Triclinic NaLiMnIBr3 from first principles

This crystal was derived from NaLiMnI4 (I-4) by replacing 75% of the I by Br in an ordered pattern.

Structure relaxed by r2SCAN in a DFT program. Relaxed separately: PBEsol.

Computing times, on virtual CPUs of a shared AMD EPYC server
Method | k-points | One run
r2SCAN | 5×5×5 | 2.4 min on 2 CPUs
PBEsol | 5×5×5 | 2.7 min on 1 CPU
PBEsol+DMFT (w2dynamics) | 6×6×6 | not given
One run is the wall time to compute the 7-atom cell from scratch, at fixed geometry with those k-points, plus any analysis of its bands, orbitals and charges, which differs between methods. DMFT's k-points and times are for primitive cells, which can have fewer atoms, and one run covers its bands and all the iterations of its loop.

The cell's proportions changed by 24% as it relaxed. Spin-orbit coupling is left out of the properties listed below, though the crystal holds I. The formation energy's elemental references include the Br2 molecule, the I2 molecule and antiferromagnetic fcc Mn. Bulk NaLiMnIBr3 was computed with parallel spins. At its relaxed geometry under PBEsol, the lower of two antiparallel starts ends within 15 meV per magnetic atom, so the true order is left open.

Property | r2SCAN | PBEsol
Band gap (eV) | 3.47 | 2.23
Formation energy (eV/atom) | −1.521 | −1.199
Spin moment per atom (μB) | 0.71 | 0.71
Volume per atom (Å³) | 33.23 | 32.42

In r2SCAN the valence edge is mainly Br p, Mn d and I p; the conduction edge is mainly Mn d. r2SCAN+rVV10 in a DFT program has no result, as it relaxes the crystal to another structure. The hybrid HSE06 in a DFT program has no result, as it relaxes the crystal to another structure. Dynamical mean-field theory (PBEsol+DMFT in w2dynamics; U = 6.8 eV and J = 0.76 eV on Mn d; a static U of 3 eV on Br p and 3 eV on I p) describes the paramagnet at 600 K. Such results depend on U and J, and a gap is typically 0.6 eV off. The paramagnet is an insulator, whose states are 23% Mn d just below the gap and 3% just above. It has a gap of about 4.5 eV and unscreened d moments of up to 4.9 μB.

At 0 K, PBEsol finds no imaginary vibration at the zone centre.

data_NaLiMnIBr3
_symmetry_space_group_name_H-M 'P1'
_symmetry_Int_Tables_number 1
_cell_length_a 6.613
_cell_length_b 6.711
_cell_length_c 6.975
_cell_angle_alpha 116.53
_cell_angle_beta 93.2
_cell_angle_gamma 117.27
loop_
_atom_site_label
_atom_site_fract_x
_atom_site_fract_y
_atom_site_fract_z
Li1 0.4969 0.0042 0.4865
Na1 0.066 0.989 0.9658
Mn1 0.7546 0.5124 0.2593
Br1 0.8289 0.4594 0.5848
I1 0.6025 0.0274 0.895
Br2 0.3999 0.5487 0.1899
Br3 0.1013 0.9589 0.3688